Relaxed structures: SnSiO4

A uniaxial stress strained SnSiO4 along [001]. Positive strain is tensile. Indices refer to the conventional cell of the ordered crystal (Cmmm). On the tetragonal axes of the simpler crystal in which Si and Sn aren't told apart, [001] is of the type <001>. The atoms and the rest of the lattice relaxed, so that the only stress is the imposed one.

SnSiO4 (Cmmm), -1% uniaxial strain along [001], relaxed in r2SCAN (VASP):
{"group": "Cmmm", "cell": {"a": 6.282, "b": 6.437, "c": 2.921}, "sites": [["O", "4g", 0.22, 0.5, 0], ["O", "4j", 0, 0.1773, 0.5], ["Si", "2a", 0, 0, 0], ["Sn", "2c", 0, 0.5, 0.5]]}

SnSiO4 (Cmmm), -1% uniaxial strain along [001], relaxed in PBEsol (VASP):
{"group": "Cmmm", "cell": {"a": 6.304, "b": 6.449, "c": 2.927}, "sites": [["O", "4g", 0.2196, 0.5, 0], ["O", "4j", 0, 0.1769, 0.5], ["Si", "2a", 0, 0, 0], ["Sn", "2c", 0, 0.5, 0.5]]}

SnSiO4 (Cmmm), -1% uniaxial strain along [001], relaxed in SCAN (VASP):
{"group": "Cmmm", "cell": {"a": 6.267, "b": 6.427, "c": 2.918}, "sites": [["O", "4g", 0.2197, 0.5, 0], ["O", "4j", 0, 0.1772, 0.5], ["Si", "2a", 0, 0, 0], ["Sn", "2c", 0, 0.5, 0.5]]}

SnSiO4 (Cmmm), +1% uniaxial strain along [001], relaxed in r2SCAN (VASP):
{"group": "Cmmm", "cell": {"a": 6.227, "b": 6.417, "c": 2.98}, "sites": [["O", "4g", 0.2195, 0.5, 0], ["O", "4j", 0, 0.1776, 0.5], ["Si", "2a", 0, 0, 0], ["Sn", "2c", 0, 0.5, 0.5]]}

SnSiO4 (Cmmm), +1% uniaxial strain along [001], relaxed in PBEsol (VASP):
{"group": "Cmmm", "cell": {"a": 6.248, "b": 6.426, "c": 2.986}, "sites": [["O", "4g", 0.2191, 0.5, 0], ["O", "4j", 0, 0.1771, 0.5], ["Si", "2a", 0, 0, 0], ["Sn", "2c", 0, 0.5, 0.5]]}

SnSiO4 (Cmmm), +1% uniaxial strain along [001], relaxed in SCAN (VASP):
{"group": "Cmmm", "cell": {"a": 6.211, "b": 6.406, "c": 2.977}, "sites": [["O", "4g", 0.2192, 0.5, 0], ["O", "4j", 0, 0.1776, 0.5], ["Si", "2a", 0, 0, 0], ["Sn", "2c", 0, 0.5, 0.5]]}

SnSiO4 (Cmmm), +2% uniaxial strain along [001], relaxed in r2SCAN (VASP):
{"group": "Cmmm", "cell": {"a": 6.2, "b": 6.407, "c": 3.009}, "sites": [["O", "4g", 0.2193, 0.5, 0], ["O", "4j", 0, 0.1778, 0.5], ["Si", "2a", 0, 0, 0], ["Sn", "2c", 0, 0.5, 0.5]]}

SnSiO4 (Cmmm), +2% uniaxial strain along [001], relaxed in PBEsol (VASP):
{"group": "Cmmm", "cell": {"a": 6.221, "b": 6.415, "c": 3.016}, "sites": [["O", "4g", 0.2189, 0.5, 0], ["O", "4j", 0, 0.1773, 0.5], ["Si", "2a", 0, 0, 0], ["Sn", "2c", 0, 0.5, 0.5]]}

SnSiO4 (Cmmm), +2% uniaxial strain along [001], relaxed in SCAN (VASP):
{"group": "Cmmm", "cell": {"a": 6.184, "b": 6.395, "c": 3.007}, "sites": [["O", "4g", 0.219, 0.5, 0], ["O", "4j", 0, 0.1778, 0.5], ["Si", "2a", 0, 0, 0], ["Sn", "2c", 0, 0.5, 0.5]]}

SnSiO4 (Cmmm), +2% uniaxial strain along [001], other dimensions held, relaxed in r2SCAN (VASP):
{"group": "Cmmm", "cell": {"a": 6.254, "b": 6.427, "c": 3.009}, "sites": [["O", "4g", 0.2193, 0.5, 0], ["O", "4j", 0, 0.1776, 0.5], ["Si", "2a", 0, 0, 0], ["Sn", "2c", 0, 0.5, 0.5]]}

SnSiO4 (Cmmm), +2% uniaxial strain along [001], other dimensions held, relaxed in PBEsol (VASP):
{"group": "Cmmm", "cell": {"a": 6.275, "b": 6.437, "c": 3.016}, "sites": [["O", "4g", 0.2189, 0.5, 0], ["O", "4j", 0, 0.177, 0.5], ["Si", "2a", 0, 0, 0], ["Sn", "2c", 0, 0.5, 0.5]]}

SnSiO4 (Cmmm), +2% uniaxial strain along [001], other dimensions held, relaxed in SCAN (VASP):
{"group": "Cmmm", "cell": {"a": 6.239, "b": 6.417, "c": 3.007}, "sites": [["O", "4g", 0.219, 0.5, 0], ["O", "4j", 0, 0.1775, 0.5], ["Si", "2a", 0, 0, 0], ["Sn", "2c", 0, 0.5, 0.5]]}
